Monoclinic Zn3GaBN4 from first principles

Zn3GaBN4 was built from Zn3GaAlN4 (Cc; itself made from Mg3Al2N4 by substitution) by replacing Al by B.

How was it computed?
PBEsol: plane-wave DFT (Quantum ESPRESSO), gave the structure
HSE06@PBE: hybrid DFT (GPAW), at the PBEsol geometry
PET-OMAD-S+D3(BJ): machine-learned potential, relaxed for itself

Computing times, on virtual CPUs of a shared server
Method | k-points | One run
PBEsol (Quantum ESPRESSO) | 4×4×4 | 3.3 min on 8 CPUs
SCAN (VASP) | 4×4×4 | not given
HSE06@PBE (GPAW) | 2×2×2 | not given
PET-OMAD-S+D3(BJ) | n/a | under 1 s on 1 CPU
One run is the wall time to compute the 18-atom cell from scratch, at fixed geometry with those k-points, plus any analysis of its bands, orbitals and charges, which differs between methods.

What does the calculation predict?
Band gap (eV): PBEsol gives 0.76, HSE06@PBE gives 1.86
Formation energy (eV/atom): PBEsol gives −0.175, PET-OMAD-S+D3(BJ) gives −0.189
Volume per atom (Å³): PBEsol gives 12.34, PET-OMAD-S+D3(BJ) gives 12.04
Bulk modulus (GPa): PET-OMAD-S+D3(BJ) gives 92

In PBEsol the gap is indirect; the valence edge is mainly N p.

What is known of its stability?
At 0 K, PET-OMAD-S+D3(BJ) finds no imaginary vibration in a supercell of 36 atoms.

Where are the atoms?
data_Zn3GaBN4
_symmetry_space_group_name_H-M 'Cc'
_symmetry_Int_Tables_number 9
_cell_length_a 13.613
_cell_length_b 6.174
_cell_length_c 5.31
_cell_angle_alpha 90
_cell_angle_beta 95.67
_cell_angle_gamma 90
loop_
_atom_site_label
_atom_site_fract_x
_atom_site_fract_y
_atom_site_fract_z
N1 0.165 0.1559 0.4221
N2 0.3023 0.612 0.1047
N3 0.3807 0.1038 0.1378
N4 0.1459 0.5826 0.3459
B1 0.188 0.6147 0.0557
Zn1 0.1437 0.1372 0.0521
Zn2 0.3475 0.6389 0.4499
Zn3 0.0126 0.5777 0.2431
Ga1 0.3143 0.1249 0.4387